Relaxed structures: Cd2SSe

Biaxial strain was applied to Cd2SSe in the (001) plane. Positive strain is tensile. The atoms and the rest of the lattice relaxed, so that the only stress is the imposed one.

Cd2SSe (P-4m2), +4.5% biaxial strain in the (001) plane, relaxed in PBEsol (VASP):
{"group": "P-4m2", "cell": {"a": 4.404, "c": 5.544}, "sites": [["Cd", "2g", 0, 0.5, 0.2636], ["S", "1c", 0.5, 0.5, 0.5], ["Se", "1a", 0, 0, 0]]}

Cd2SSe (P-4m2), +4.5% biaxial strain in the (001) plane, other dimensions held, relaxed in PBEsol (VASP):
{"group": "P-4m2", "cell": {"a": 4.404, "c": 5.96}, "sites": [["Cd", "2g", 0, 0.5, 0.262], ["S", "1c", 0.5, 0.5, 0.5], ["Se", "1a", 0, 0, 0]]}
